Relaxed structures: SbP

Sheets with different numbers of (010) layers were taken from layered SbP, stacked as in the bulk. Indices refer to the conventional cell of the ordered crystal (P-1). Each sheet stands free in vacuum, and its atoms and in-plane lattice relaxed.

SbP (P-1), relaxed in r2SCAN+D3(BJ):
{"group": "P-1", "cell": {"a": 3.192, "b": 5.598, "c": 6.108, "alpha": 104.71, "beta": 105.05, "gamma": 90.32}, "sites": [["P", "2i", 0.2692, 0.1396, 0.536], ["Sb", "2i", 0.0727, 0.2534, 0.1384]]}

A sheet of SbP (P-1), 1 layer, unstable to distortion according to a learned potential, relaxed in r2SCAN+D3(BJ):
4
Lattice="6.0411 -0.0304 0 -0.8294 3.0856 0 0 0 15.7927" pbc="T T F"
Sb 4.8 2.944 6.531
P 2.385 2.295 7.139
P 2.827 0.76 8.654
Sb 0.412 0.111 9.262

A sheet of SbP (P-1), 1 layer, unstable to distortion according to a learned potential, relaxed in rVV10:
4
Lattice="6.1324 -0.033 0 -0.843 3.1362 0 0 0 15.7927" pbc="T T F"
Sb 4.873 2.991 6.503
P 2.414 2.33 7.129
P 2.876 0.773 8.664
Sb 0.416 0.112 9.29

A sheet of SbP (P-1), 2 layers, relaxed in r2SCAN+D3(BJ):
8
Lattice="6.069 -0.0233 0 -0.8296 3.0826 0 0 0 21.2411" pbc="T T F"
Sb 4.92 2.965 6.548
P 2.495 2.313 7.145
P 2.929 0.777 8.656
Sb 0.512 0.127 9.289
Sb 3.333 2.537 11.953
P 0.916 1.887 12.585
P 1.35 0.351 14.096
Sb 4.164 2.759 14.693

A sheet of SbP (P-1), 2 layers, relaxed in rVV10:
8
Lattice="6.187 -0.0212 0 -0.8444 3.1382 0 0 0 21.2411" pbc="T T F"
Sb 4.997 3.017 6.501
P 2.526 2.352 7.111
P 2.974 0.79 8.642
Sb 0.51 0.128 9.298
Sb 3.411 2.586 11.943
P 0.946 1.924 12.599
P 1.395 0.362 14.13
Sb 4.266 2.814 14.74

A sheet of SbP (P-1), 4 layers, relaxed in r2SCAN+D3(BJ):
16
Lattice="6.0943 -0.0154 0 -0.829 3.0821 0 0 0 32.1379" pbc="T T F"
Sb 4.936 2.951 6.616
P 2.511 2.299 7.209
P 2.937 0.762 8.72
Sb 0.517 0.111 9.345
Sb 3.438 2.55 12
P 1.012 1.899 12.62
P 1.449 0.364 14.126
Sb 4.284 2.777 14.743
Sb 2.042 2.164 17.395
P -0.388 1.512 18.012
P -0.78 3.059 19.518
Sb 2.888 2.392 20.138
Sb 0.544 1.764 22.793
P 4.218 1.098 23.418
P 3.816 2.642 24.929
Sb 1.391 1.991 25.522

A sheet of SbP (P-1), 4 layers, relaxed in rVV10:
16
Lattice="6.2234 -0.0119 0 -0.8446 3.1401 0 0 0 32.1379" pbc="T T F"
Sb 5.032 3.006 6.508
P 2.56 2.342 7.109
P 3 0.777 8.641
Sb 0.532 0.114 9.293
Sb 3.519 2.603 11.937
P 1.043 1.937 12.573
P 1.492 0.374 14.101
Sb 4.392 2.836 14.739
Sb 2.072 2.204 17.399
P -0.407 1.537 18.037
P -0.803 3.115 19.564
Sb 2.945 2.437 20.201
Sb 0.553 1.797 22.845
P 4.308 1.122 23.497
P 3.904 2.698 25.028
Sb 1.431 2.033 25.63
